Relaxed structures from a DFT study of F on P's site in BP (F-43m)

They can include metastable forms and reference structures, such as a clean host or a free molecule. Learned potentials proposed many of the starting structures, and made any amorphous part.

A periodic cell (B27FP26, charge -1, net moment 1 μB), relaxed in DD-RSH-CAM:
54
Lattice="-6.8043 0 6.8043 0 6.8043 6.8043 -6.8043 6.8043 0" pbc="T T T"
B -4.532 2.271 2.275
B -6.796 4.55 2.277
B -9.058 6.811 2.276
B -0.118 2.416 2.414
B -4.388 6.683 2.417
P -3.398 3.406 3.396
P -5.657 5.692 3.392
P -7.913 7.948 3.389
B -4.55 4.539 4.541
B -6.793 6.814 4.543
B -9.068 9.059 4.54
B -6.8 2.269 4.554
B -9.061 4.546 4.55
B -11.339 6.808 4.553
P -5.668 3.399 5.686
P -7.927 5.683 5.675
P -3.401 5.673 5.663
P -10.212 7.939 5.688
P -5.662 7.946 5.667
P -7.934 10.208 5.663
B -4.4 2.406 6.708
B -9.057 2.27 6.814
B -11.338 4.548 6.814
B -6.798 4.539 6.821
B -9.071 6.81 6.822
B -4.529 6.81 6.811
B -0.009 6.791 6.782
B -6.798 9.078 6.811
B -9.06 11.352 6.82
F -12.783 7.609 7.526
P -5.66 5.675 7.94
P -7.934 7.947 7.939
P -3.392 7.942 7.937
P -10.2 10.212 7.949
P -5.667 10.215 7.936
P -7.929 12.483 7.934
P -7.925 3.403 7.95
P -10.208 5.682 7.95
B -9.07 4.539 9.055
B -6.799 6.81 9.082
B -9.065 9.08 9.087
B -11.331 11.348 9.087
P -7.938 5.67 10.197
P -10.206 7.941 10.201
P -5.665 7.943 10.21
P -12.471 10.206 10.2
P -7.926 10.217 10.209
P -10.195 12.486 10.209
B -9.068 6.818 11.345
B -11.331 9.08 11.348
B -13.594 11.342 11.342
P -7.943 7.934 12.462
P -10.197 10.214 12.478
P -12.477 12.465 12.459

A periodic cell (B27FP26, charge +2), relaxed in DD-RSH-CAM:
54
Lattice="-6.8043 0 6.8043 0 6.8043 6.8043 -6.8043 6.8043 0" pbc="T T T"
B -2.273 2.27 0.018
B -4.532 4.531 0.018
B -2.271 0.019 2.27
B -4.529 2.276 2.28
B -6.785 4.534 2.27
B -2.265 4.545 2.296
B -0.073 2.385 2.383
B -4.445 6.763 2.352
P -3.399 3.407 3.403
P -5.687 5.686 3.401
P -7.929 7.919 3.407
B -4.535 0.014 4.535
B -6.79 2.268 4.536
B -9.061 4.546 4.542
B -4.519 4.537 4.549
B -0.017 4.532 4.539
B -2.272 6.785 4.538
B -2.27 2.288 4.551
B -6.791 6.817 4.557
B -4.529 9.075 4.563
P -5.693 3.406 5.681
P -7.931 5.676 5.668
P -3.405 5.677 5.675
P -10.199 7.914 5.679
P -5.662 7.945 5.679
P -7.93 10.204 5.675
B -0.211 6.59 6.586
B -4.449 2.349 6.767
B -2.274 4.529 6.792
B -6.795 4.556 6.818
B -9.05 6.812 6.817
B -4.531 6.812 6.817
B -6.795 9.076 6.817
P -7.929 3.41 7.913
P -10.199 5.683 7.914
P -5.664 5.685 7.941
P -7.924 7.944 7.941
P -3.404 7.947 7.94
P -5.662 10.205 7.939
P -10.187 10.223 7.974
P -7.95 12.463 7.966
F -12.24 8.108 8.133
B -4.532 4.559 9.081
B -6.797 6.811 9.083
B -9.048 9.075 9.083
P -7.929 5.678 10.204
P -5.663 7.945 10.2
P -10.186 7.972 10.222
P -12.435 10.224 10.223
P -7.925 10.216 10.209
P -10.197 12.486 10.208
P -7.952 7.974 12.458
P -10.193 10.22 12.474
P -12.437 12.46 12.458

A periodic cell (B27FP26, charge -2, net moment 2 μB), relaxed in DD-RSH-CAM:
54
Lattice="-6.8043 0 6.8043 0 6.8043 6.8043 -6.8043 6.8043 0" pbc="T T T"
B -4.531 2.272 2.279
B -6.793 4.557 2.28
B -9.052 6.814 2.28
B -0.102 2.398 2.41
B -4.404 6.702 2.414
P -3.397 3.408 3.399
P -5.648 5.699 3.392
P -7.909 7.961 3.389
B -4.568 4.536 4.537
B -6.797 6.813 4.542
B -9.074 9.04 4.537
B -6.798 2.273 4.563
B -9.061 4.546 4.552
B -11.337 6.809 4.561
P -5.652 3.394 5.696
P -7.926 5.684 5.679
P -3.401 5.667 5.662
P -5.661 7.947 5.668
P -10.217 7.953 5.695
P -7.941 10.207 5.66
B -4.385 2.419 6.709
B -9.054 2.272 6.816
B -6.798 4.531 6.823
B -11.338 4.552 6.816
B -9.079 6.812 6.823
B -4.528 6.808 6.812
B -6.801 9.079 6.811
B -9.057 11.355 6.83
F -12.791 7.59 7.492
P -5.657 5.667 7.942
P -3.391 7.941 7.938
P -7.941 7.95 7.943
P -10.203 10.21 7.936
P -5.668 10.215 7.938
P -7.925 12.487 7.934
P -7.915 3.394 7.964
P -10.216 5.694 7.962
B -9.073 4.538 9.046
B -6.797 6.81 9.079
B -9.07 9.091 9.091
B -11.322 11.343 9.091
P -7.94 5.668 10.198
P -10.215 7.94 10.193
P -5.668 7.941 10.214
P -12.474 10.194 10.19
P -7.92 10.22 10.211
P -10.192 12.49 10.211
B -9.077 6.821 11.34
B -11.328 9.084 11.349
B -13.59 11.331 11.335
P -7.947 7.935 12.457
P -10.198 10.213 12.485
P -12.477 12.459 12.451
B -6.812 6.789 13.581

A periodic cell (B27FP26, charge -1, net moment 1 μB), relaxed in r2SCAN with forces of up to 0.20 eV/Å left:
54
Lattice="-6.8043 0 6.8043 0 6.8043 6.8043 -6.8043 6.8043 0" pbc="T T T"
B -2.27 0.008 2.269
B -6.803 4.55 2.27
B -4.51 6.768 2.295
B -0.159 2.427 2.412
P -3.402 3.402 3.393
P -5.66 5.666 3.407
P -7.933 7.956 3.381
B -4.551 4.533 4.534
B -6.807 6.81 4.527
B -9.077 9.052 4.535
P -5.682 3.397 5.669
P -7.944 5.682 5.656
P -3.409 5.675 5.66
P -10.23 7.941 5.67
P -5.674 7.943 5.654
P -7.937 10.209 5.659
B -4.427 2.404 6.67
B -0.144 6.689 6.665
B -9.079 2.28 6.804
B -11.344 4.549 6.808
B -6.816 4.541 6.805
B -9.084 6.807 6.806
B -4.543 6.811 6.803
B -6.808 9.074 6.803
B -9.075 11.343 6.814
P -7.937 3.402 7.94
P -10.195 5.661 7.937
P -5.675 5.672 7.928
P -7.948 7.944 7.93
P -3.403 7.942 7.929
P -10.242 10.189 7.935
P -5.678 10.215 7.928
P -7.923 12.507 7.937
F -12.163 7.525 8.247
B -9.078 4.539 9.057
B -4.548 4.535 9.073
B -6.811 6.809 9.07
B -9.086 9.074 9.07
B -4.543 9.078 9.068
P -7.943 5.671 10.194
P -10.214 7.939 10.198
P -5.676 7.944 10.197
P -12.498 10.205 10.187
P -7.948 10.218 10.183
P -10.213 12.479 10.191
B -9.082 6.817 11.329
B -4.544 6.808 11.341
B -11.35 9.079 11.329
B -6.818 9.08 11.332
B -13.594 11.349 11.337
B -9.081 11.347 11.336
P -7.941 7.949 12.47
P -10.22 10.213 12.46
P -12.479 12.494 12.474
